LaNi2As2 (P4/nmm)

The starting structure is Materials Project mp-20044.

Method
VASP relaxed the atoms and the lattice in PBE, with PBE PAW potentials (Ni_pv, As, La), a 520 eV cutoff, Gaussian smearing of 0.1 eV and 6×6×3 k-points along the computed cell's own vectors. The spins are collinear and spin–orbit coupling is left out, so no moment has an orbital part. An atom's moment is the part within a sphere round it, so the atoms' moments needn't add up to the cell's.

Computing times, on virtual CPUs of a shared server
Method | k-points | Work | Runs | Total CPU time
PBE (VASP) | 6×6×3 | 1 cell of 10 atoms, relaxed | 5 | 3.5 h
A total includes any relaxation, mostly from another method's geometry, and further runs for band edges, spin states, other properties or references, whose cells and meshes can differ.

The PBE formation energy is against the pure elements, each relaxed by the same method, and has no fitted corrections. In a test on known compounds, such values lay typically 0.05 eV per atom from measured enthalpies, and over 0.18 in one case of ten. It doesn't show whether the crystal is stable against other compounds.

Structure
The crystal is tetragonal, P4/nmm (No. 129, origin choice 1), with a = 4.257 Å, c = 9.501 Å. These and the sites are of the conventional cell, and the computed one has 10 atoms.

Element | Site | Position | Spin moment in PBE (μB)
Ni | 2c | 0, 1/2, 0.1165 | 0.00
Ni | 2b | 0, 0, 1/2 | 0.00
As | 2c | 0, 1/2, 0.3717 | 0.00
As | 2a | 0, 0, 0 | 0.00
La | 2c | 1/2, 0, 0.2532 | 0.00

Results
Net spin moment of the 10-atom cell: PBE gives 0.00 μB
Formation energy: PBE gives −0.873 eV/atom
Volume: PBE gives 17.22 Å³ per atom

In PBE the state given has no atom with a moment of 0.1 μB or more, and no gap or one of under 0.1 eV. Its spins started with sizes of 1.5 μB on Ni. The crystal was first relaxed from a start with parallel spins, and two other patterns of signs were then tried at that geometry. Both ended with much the same moments as the first. An order that wasn't tried may lie lower. The relaxation kept the symmetry of the atoms and their starting spins. Any distortions of under 0.02 Å were then averaged out.

Experiment
The measured lattice constant c is 9.47 Å (quoted by Landaeta et al., 2022), while PBE gives 9.501 Å.